Computed properties of TaNbWMo (Imm2)

TaNbWMo was modelled from TaNbWMo (P4mm) by rearranging the Nb and Ta atoms into a pattern of space group Imm2.

How was it computed?
r2SCAN: meta-GGA DFT (VASP), gave the structure
PBEsol: plane-wave DFT (VASP), relaxed for itself
PET-MAD-S 1.6: machine-learned potential, relaxed for itself

Computing times, on virtual CPUs of a shared Intel Xeon server
Method | k-points | One run
r2SCAN (VASP) | 5×5×5 | not given
r2SCAN (GPAW) | 5×5×5 | 36 min on 8 CPUs
PBEsol (VASP) | 5×5×5 | not given
TM (VASP) | 5×5×5 | not given
LAK (VASP) | 5×5×5 | not given
PET-MAD-S 1.6 | n/a | under 1 s on 1 CPU
One run is the wall time to compute the 16-atom cell from scratch, at fixed geometry with those k-points, plus any analysis of its bands, orbitals and charges, which differs between methods.

The density of states is a broadened average over interpolated bands, and can be 20% or more from the value at the Fermi level itself. The k-mesh alone can make changes of about 3% in the density of states, so its trend here is hardly resolved.

What does the calculation predict?
Formation energy (eV/atom): r2SCAN gives −0.120, PBEsol gives −0.120, PET-MAD-S 1.6 gives −0.094
Volume per atom (Å³): r2SCAN gives 16.77, PBEsol gives 16.42, PET-MAD-S 1.6 gives 16.87
Bulk modulus (GPa): PET-MAD-S 1.6 gives 166
Density of states within 0.4 eV of E_F (states/eV per atom): r2SCAN gives 0.73, PBEsol gives 0.71

It has no band gap in r2SCAN.

What has been measured?
A sample of this composition has been made, with a cell that fits Im-3m (Senkov et al., 2011).

What is known of its stability?
At 0 K, PET-MAD-S 1.6 finds no imaginary vibration in a supercell of 64 atoms.

Where are the atoms?
{"space_group": "Imm2 (No. 44)", "abc_angstrom": [6.45, 6.452, 12.891], "angles": [90, 90, 90], "sites": [["Nb", "2a", 0, 0, 0.7509], ["Nb", "2b", 0, 0.5, 0.2509], ["Ta", "2b", 0.5, 0, 0.2508], ["Ta", "2a", 0, 0, 0.2508], ["Mo", "8e", 0.25, 0.2506, 0.3753], ["Nb", "2a", 0, 0, 0.0004], ["Ta", "2b", 0.5, 0, 0.0005], ["Ta", "2b", 0.5, 0, 0.4989], ["Nb", "2a", 0, 0, 0.4989], ["W", "8e", 0.25, 0.2507, 0.1253]]}